Relaxed structures: H4CuO2Cl2

Hydrostatic pressure was applied to H4CuO2Cl2. The atoms and the lattice relaxed at each pressure.

H4CuO2Cl2 (Pmna), spin-polarized, relaxed in r2SCAN+D3(BJ) (VASP):
{"group": "Pmna", "cell": {"a": 7.927, "b": 3.703, "c": 7.226}, "sites": [["Cl", "4h", 0, 0.388, 0.2464], ["Cu", "2a", 0, 0, 0], ["H", "8i", 0.1864, 0.1391, 0.4149], ["O", "4e", 0.2426, 0, 0]]}

H4CuO2Cl2 (Pmna), spin-polarized, relaxed in rev-vdW-DF2 (VASP):
{"group": "Pmna", "cell": {"a": 7.961, "b": 3.759, "c": 7.313}, "sites": [["Cl", "4h", 0, 0.3797, 0.247], ["Cu", "2a", 0, 0, 0], ["H", "8i", 0.1856, 0.1368, 0.4138], ["O", "4e", 0.2429, 0, 0]]}

H4CuO2Cl2 (Pmna), at 2.5 GPa, spin-polarized, relaxed in r2SCAN+D3(BJ) (VASP):
{"group": "Pmna", "cell": {"a": 7.805, "b": 3.57, "c": 7.01}, "sites": [["Cl", "4h", 0, 0.4123, 0.2503], ["Cu", "2a", 0, 0, 0], ["H", "8i", 0.1831, 0.15, 0.4147], ["O", "4e", 0.2448, 0, 0]]}

H4CuO2Cl2 (Pmna), at 2.5 GPa, spin-polarized, relaxed in rev-vdW-DF2 (VASP):
{"group": "Pmna", "cell": {"a": 7.836, "b": 3.603, "c": 7.056}, "sites": [["Cl", "4h", 0, 0.4094, 0.2508], ["Cu", "2a", 0, 0, 0], ["H", "8i", 0.1821, 0.1501, 0.4137], ["O", "4e", 0.2452, 0, 0]]}

H4CuO2Cl2 (Pmna), at 5 GPa, spin-polarized, relaxed in r2SCAN+D3(BJ) (VASP):
{"group": "Pmna", "cell": {"a": 7.713, "b": 3.494, "c": 6.868}, "sites": [["Cl", "4h", 0, 0.4266, 0.2528], ["Cu", "2a", 0, 0, 0], ["H", "8i", 0.1808, 0.1567, 0.4143], ["O", "4e", 0.2462, 0, 0]]}

H4CuO2Cl2 (Pmna), at 5 GPa, spin-polarized, relaxed in rev-vdW-DF2 (VASP):
{"group": "Pmna", "cell": {"a": 7.748, "b": 3.512, "c": 6.901}, "sites": [["Cl", "4h", 0, 0.426, 0.2535], ["Cu", "2a", 0, 0, 0], ["H", "8i", 0.1798, 0.1578, 0.4134], ["O", "4e", 0.2467, 0, 0]]}

H4CuO2Cl2 (Pmna), at 7.5 GPa, spin-polarized, relaxed in r2SCAN+D3(BJ) (VASP):
{"group": "Pmna", "cell": {"a": 7.633, "b": 3.436, "c": 6.769}, "sites": [["Cl", "4h", 0, 0.4369, 0.2546], ["Cu", "2a", 0, 0, 0], ["H", "8i", 0.1788, 0.1615, 0.4139], ["O", "4e", 0.2475, 0, 0]]}

H4CuO2Cl2 (Pmna), at 7.5 GPa, spin-polarized, relaxed in rev-vdW-DF2 (VASP):
{"group": "Pmna", "cell": {"a": 7.673, "b": 3.448, "c": 6.79}, "sites": [["Cl", "4h", 0, 0.4376, 0.2553], ["Cu", "2a", 0, 0, 0], ["H", "8i", 0.178, 0.1632, 0.413], ["O", "4e", 0.2479, 0, 0]]}
